Relaxed structures: AlP

In AlP, one P atom in 18 was replaced by Si, Se or Sb. All runs used one cell of 36 atoms, in which the atoms and the lattice relaxed.

Si substituting for P in AlP (P63mc), 1 in 18, spin-polarized, relaxed in PBEsol (VASP):
{"group": "R3m", "cell": {"a": 11.588, "c": 19.142}, "sites": [["Al", "3a", 0, 0, 0.2223], ["Al", "3a", 0, 0, 0.5549], ["Al", "3a", 0, 0, 0.8862], ["Al", "9b", 0.2207, 0.4414, 0.7251], ["Al", "9b", 0.222, 0.444, 0.3879], ["Al", "9b", 0.2221, 0.4442, 0.0556], ["Al", "18c", 0.0017, 0.3339, 0.5558], ["P", "3a", 0, 0, 0.347], ["P", "3a", 0, 0, 0.6794], ["P", "9b", 0.2214, 0.4429, 0.8489], ["P", "9b", 0.2218, 0.4436, 0.5114], ["P", "9b", 0.2219, 0.4439, 0.1802], ["P", "18c", 0.0002, 0.3334, 0.68], ["Si", "3a", 0, 0, 0.0117]]}

Se substituting for P in AlP (P63mc), 1 in 18, relaxed in PBEsol (VASP):
{"group": "R3m", "cell": {"a": 11.654, "c": 18.899}, "sites": [["Al", "3a", 0, 0, 0.2219], ["Al", "3a", 0, 0, 0.5557], ["Al", "3a", 0, 0, 0.8797], ["Al", "9b", 0.2157, 0.4315, 0.7236], ["Al", "9b", 0.2213, 0.1106, 0.3891], ["Al", "9b", 0.2221, 0.4443, 0.3882], ["Al", "18c", 0.0008, 0.3337, 0.2216], ["P", "3a", 0, 0, 0.3474], ["P", "3a", 0, 0, 0.6815], ["P", "9b", 0.2213, 0.4425, 0.5139], ["P", "9b", 0.2217, 0.1108, 0.5145], ["P", "9b", 0.2222, 0.4444, 0.848], ["P", "18c", 0.0001, 0.3319, 0.3471], ["Se", "3a", 0, 0, 0.0133]]}
